Relaxed structures: MgTi2Pt2

One point defect at a time was put into MgTi2Pt2: Mg-on-Ti antisite; C interstitial. The perfect cell has 30 atoms. Its lattice was held, and the atoms relaxed.

MgTi2Pt2 (P4/mbm), relaxed in PBEsol:
{"group": "P4/mbm", "cell": {"a": 7.5, "c": 2.935}, "sites": [["Mg", "2a", 0, 0, 0], ["Pt", "4g", 0.1324, 0.3676, 0], ["Ti", "4h", 0.1642, 0.6642, 0.5]]}

A neutral Mg-on-Ti antisite in MgTi2Pt2 (P4/mbm), 30-atom cell, relaxed in r2SCAN:
{"group": "Amm2", "cell": {"a": 9.194, "b": 10.49, "c": 10.49}, "sites": [["Mg", "2a", 0, 0, 0.6578], ["Mg", "4e", 0.5, 0.2482, 0.7499], ["Mg", "8f", 0.1676, 0.249, 0.7488], ["Pt", "2b", 0.5, 0, 0.1347], ["Pt", "2b", 0.5, 0, 0.8645], ["Pt", "4c", 0.1595, 0, 0.1372], ["Pt", "4c", 0.1663, 0, 0.8689], ["Pt", "4e", 0.5, 0.1345, 0.4997], ["Pt", "8f", 0.1756, 0.1373, 0.4971], ["Ti", "2a", 0, 0, 0.3467], ["Ti", "4c", 0.3316, 0, 0.6648], ["Ti", "4c", 0.3331, 0, 0.3354], ["Ti", "4d", 0, 0.1665, 0.9967], ["Ti", "8f", 0.3337, 0.1605, 0.0018]]}

A neutral Mg-on-Ti antisite in MgTi2Pt2 (P4/mbm), 30-atom cell, relaxed in PBEsol:
{"group": "Amm2", "cell": {"a": 8.806, "b": 10.607, "c": 10.607}, "sites": [["Mg", "2a", 0, 0, 0.6612], ["Mg", "4e", 0.5, 0.2485, 0.7504], ["Mg", "8f", 0.1676, 0.2493, 0.7492], ["Pt", "2b", 0.5, 0, 0.1333], ["Pt", "2b", 0.5, 0, 0.8649], ["Pt", "4c", 0.1648, 0, 0.1346], ["Pt", "4c", 0.1687, 0, 0.8693], ["Pt", "4e", 0.5, 0.1322, 0.5008], ["Pt", "8f", 0.1698, 0.1358, 0.4972], ["Ti", "2a", 0, 0, 0.341], ["Ti", "4c", 0.3309, 0, 0.6633], ["Ti", "4c", 0.3329, 0, 0.3367], ["Ti", "4d", 0, 0.1635, 0.9984], ["Ti", "8f", 0.3339, 0.1626, 0.0017]]}

A neutral C interstitial in MgTi2Pt2 (P4/mbm), 30-atom cell, relaxed in r2SCAN:
31
Lattice="7.4173 0 0 0 7.4173 0 0 0 9.1938" pbc="T T T"
Mg 0.029 0.026 0
Pt 4.738 1.009 0.03
Pt 6.426 4.696 0.026
Mg 3.682 3.683 0.059
Ti 2.504 1.172 1.532
Ti 6.412 2.442 1.532
C 1.993 3.125 1.532
Ti 1.24 4.981 1.532
Ti 4.957 6.228 1.532
Pt 4.738 1.009 3.034
Mg 3.682 3.683 3.006
Pt 6.426 4.696 3.038
Mg 0.029 0.026 3.065
Pt 2.756 6.402 3.096
Pt 1.035 2.707 3.371
Ti 2.551 1.132 4.628
Ti 6.152 2.535 4.598
Ti 1.131 5.02 4.616
Ti 4.972 6.215 4.584
Mg 7.415 0.048 6.129
Pt 4.717 0.994 6.129
Pt 0.966 2.721 6.129
Mg 3.631 3.707 6.129
Pt 6.378 4.715 6.129
Pt 2.74 6.393 6.129
Ti 2.551 1.132 7.631
Ti 1.131 5.02 7.642
Ti 6.152 2.535 7.66
Ti 4.972 6.215 7.675
Pt 1.035 2.707 8.887
Pt 2.756 6.402 9.162

A neutral C interstitial in MgTi2Pt2 (P4/mbm), 30-atom cell, relaxed in PBEsol:
31
Lattice="7.5004 0 0 0 7.5004 0 0 0 8.8056" pbc="T T T"
Mg 0.033 0.02 0.004
Pt 4.778 1.011 0.011
Mg 3.75 3.736 0.035
Pt 6.506 4.734 0.023
Ti 2.538 1.214 1.468
Ti 6.462 2.452 1.468
C 2.093 3.183 1.468
Ti 1.265 5.002 1.468
Ti 5.021 6.316 1.468
Mg 0.033 0.02 2.931
Pt 4.778 1.011 2.924
Mg 3.75 3.736 2.9
Pt 6.506 4.734 2.912
Pt 2.796 6.481 2.948
Pt 1.04 2.751 3.202
Ti 2.544 1.148 4.428
Ti 6.234 2.562 4.403
Ti 1.146 5.07 4.418
Ti 5.007 6.285 4.391
Mg 7.486 0.045 5.87
Pt 4.752 0.995 5.87
Pt 0.951 2.763 5.87
Mg 3.658 3.739 5.87
Pt 6.456 4.761 5.87
Pt 2.779 6.468 5.87
Ti 2.544 1.148 7.312
Ti 6.234 2.562 7.338
Ti 1.146 5.07 7.323
Ti 5.007 6.285 7.35
Pt 1.04 2.751 8.539
Pt 2.796 6.481 8.793
